Relaxed structures: MnRuCoGa

Films of MnRuCoGa with (110) faces were cut to different thicknesses. Each has the bulk's composition, and bare surfaces. The in-plane lattice was held at the bulk's, and all atoms relaxed.

The (110) surface of MnRuCoGa (F-43m), 4.1 Å film, spin-polarized, relaxed in r2SCAN:
8
Lattice="5.8407 0 0 0 4.13 0 0 0 15.0478" pbc="T T F"
Mn 2.794 2.065 5.934
Ga 0.044 2.065 6.126
Co 4.612 0 6.788
Ru 1.311 0 6.92
Ru 4.231 2.065 8.128
Co 1.691 2.065 8.26
Ga 2.964 0 8.922
Mn 5.715 0 9.114

The (110) surface of MnRuCoGa (F-43m), 4.1 Å film, spin-polarized, relaxed in PBEsol:
8
Lattice="5.792 0 0 0 4.0955 0 0 0 15.0478" pbc="T T F"
Ga 5.735 2.048 6.245
Mn 2.932 2.048 6.508
Ru 1.474 0 6.622
Co 4.34 0 6.709
Co 1.444 2.048 8.339
Ru 4.37 2.048 8.426
Mn 0.036 0 8.54
Ga 2.839 0 8.802

The (110) surface of MnRuCoGa (F-43m), 6.1 Å film, spin-polarized, relaxed in r2SCAN:
12
Lattice="5.8407 0 0 0 4.13 0 0 0 17.0956" pbc="T T F"
Ga 5.821 2.065 6.358
Ru 1.393 0 6.478
Mn 2.883 2.065 6.453
Co 4.457 0 6.656
Mn 0.145 0 8.548
Ga 2.846 0 8.548
Co 1.455 2.065 8.548
Ru 4.41 2.065 8.548
Co 4.457 0 10.44
Ru 1.393 0 10.617
Mn 2.883 2.065 10.643
Ga 5.821 2.065 10.738

The (110) surface of MnRuCoGa (F-43m), 6.1 Å film, spin-polarized, relaxed in PBEsol:
12
Lattice="5.792 0 0 0 4.0955 0 0 0 17.0956" pbc="T T F"
Ga 5.733 2.048 6.288
Ru 1.426 0 6.571
Mn 2.897 2.048 6.562
Co 4.396 0 6.671
Mn 0.061 0 8.548
Ga 2.88 0 8.548
Co 1.419 2.048 8.548
Ru 4.385 2.048 8.548
Co 4.396 0 10.424
Ru 1.426 0 10.525
Mn 2.897 2.048 10.534
Ga 5.733 2.048 10.808

The (110) surface of MnRuCoGa (F-43m), 8.2 Å film, spin-polarized, relaxed in r2SCAN:
16
Lattice="5.8407 0 0 0 4.13 0 0 0 19.1435" pbc="T T F"
Ga 0.004 2.065 6.298
Mn 2.834 2.065 6.401
Ru 1.401 0 6.494
Co 4.448 0 6.618
Ru 4.39 2.065 8.421
Co 1.478 2.065 8.546
Mn 0.096 0 8.573
Ga 2.872 0 8.589
Co 4.398 0 10.598
Mn 3.016 2.065 10.57
Ga 5.792 2.065 10.554
Ru 1.469 0 10.722
Co 1.527 2.065 12.525
Ru 4.322 2.065 12.65
Mn 5.754 0 12.742
Ga 2.925 0 12.845

The (110) surface of MnRuCoGa (F-43m), 8.2 Å film, spin-polarized, relaxed in PBEsol:
16
Lattice="5.792 0 0 0 4.0955 0 0 0 19.1435" pbc="T T F"
Ga 5.732 2.048 6.223
Mn 2.846 2.048 6.48
Ru 1.405 0 6.614
Co 4.397 0 6.718
Co 1.453 2.048 8.517
Ru 4.383 2.048 8.459
Mn 0.063 0 8.618
Ga 2.889 0 8.61
Mn 2.959 2.048 10.525
Ga 5.785 2.048 10.533
Co 4.349 0 10.627
Ru 1.487 0 10.685
Co 1.501 2.048 12.425
Ru 4.301 2.048 12.53
Mn 5.742 0 12.664
Ga 2.836 0 12.921
